Relaxed structures: Zr4PtZn

Films of Zr4PtZn with (100) faces were cut to different thicknesses. Each has the bulk's composition, and bare surfaces. Indices refer to the conventional cell of the ordered crystal (C2/m). On the tetragonal axes of the simpler crystal in which Zn and Pt aren't told apart, (100) is of the type {001}. The in-plane lattice was held at the bulk's, and all atoms relaxed.

The (100) surface of Zr4PtZn (C2/m), 5.4 Å film, relaxed in PBEsol (Quantum ESPRESSO):
6
Lattice="3.3106 0 0 0 6.5219 0 0 0 16.4122" pbc="T T F"
Zr 0 6.496 6.617
Zr 0 3.205 6.675
Pt 1.655 1.666 8.206
Zn 1.655 4.927 8.206
Zr 0 0.128 9.737
Zr 0 3.359 9.795

The (100) surface of Zr4PtZn (C2/m), 10.9 Å film, relaxed in PBEsol (Quantum ESPRESSO):
12
Lattice="3.3106 0 0 0 6.5219 0 0 0 21.8417" pbc="T T F"
Zr 0 3.587 6.451
Zr 0 0.145 6.813
Pt 1.655 2.117 7.938
Zn 1.655 4.891 8.326
Zr 0 0.165 9.797
Zr 0 3.26 9.968
Zr 1.655 5 11.873
Zr 1.655 1.573 12.045
Zn 0 3.369 13.516
Pt 0 6.143 13.904
Zr 1.655 1.593 15.029
Zr 1.655 4.673 15.391

The (100) surface of Zr4PtZn (C2/m), 16.3 Å film, relaxed in PBEsol (Quantum ESPRESSO):
18
Lattice="3.3106 0 0 0 6.5219 0 0 0 27.2712" pbc="T T F"
Zr 0 3.285 6.544
Zr 0 0.031 6.664
Pt 1.655 1.813 8.167
Zn 1.655 4.852 8.178
Zr 0 0.057 9.854
Zr 0 3.318 9.939
Zr 1.655 4.964 11.932
Zr 1.655 1.674 11.956
Pt 0 0.072 13.636
Zn 0 3.333 13.636
Zr 1.655 1.701 15.339
Zr 1.655 4.991 15.315
Zr 0 3.347 17.332
Zr 0 0.086 17.417
Zn 1.655 1.813 19.094
Pt 1.655 4.852 19.104
Zr 0 0.112 20.607
Zr 0 3.38 20.728

The (100) surface of Zr4PtZn (C2/m), 21.7 Å film, relaxed in PBEsol (Quantum ESPRESSO):
24
Lattice="3.3106 0 0 0 6.5219 0 0 0 32.7007" pbc="T T F"
Zr 0 3.3 6.508
Zr 0 0.05 6.693
Pt 1.655 1.925 8.166
Zn 1.655 4.835 8.175
Zr 0 0.098 9.799
Zr 0 3.351 9.972
Zr 1.655 5.034 11.92
Zr 1.655 1.676 11.964
Zn 0 3.402 13.564
Pt 0 0.033 13.713
Zr 1.655 1.749 15.306
Zr 1.655 4.963 15.355
Zr 0 0.107 17.345
Zr 0 3.322 17.395
Pt 1.655 5.038 18.988
Zn 1.655 1.669 19.137
Zr 0 3.395 20.737
Zr 0 0.037 20.78
Zr 1.655 1.719 22.728
Zr 1.655 4.972 22.901
Zn 0 0.236 24.526
Pt 0 3.145 24.534
Zr 1.655 5.02 26.007
Zr 1.655 1.77 26.193
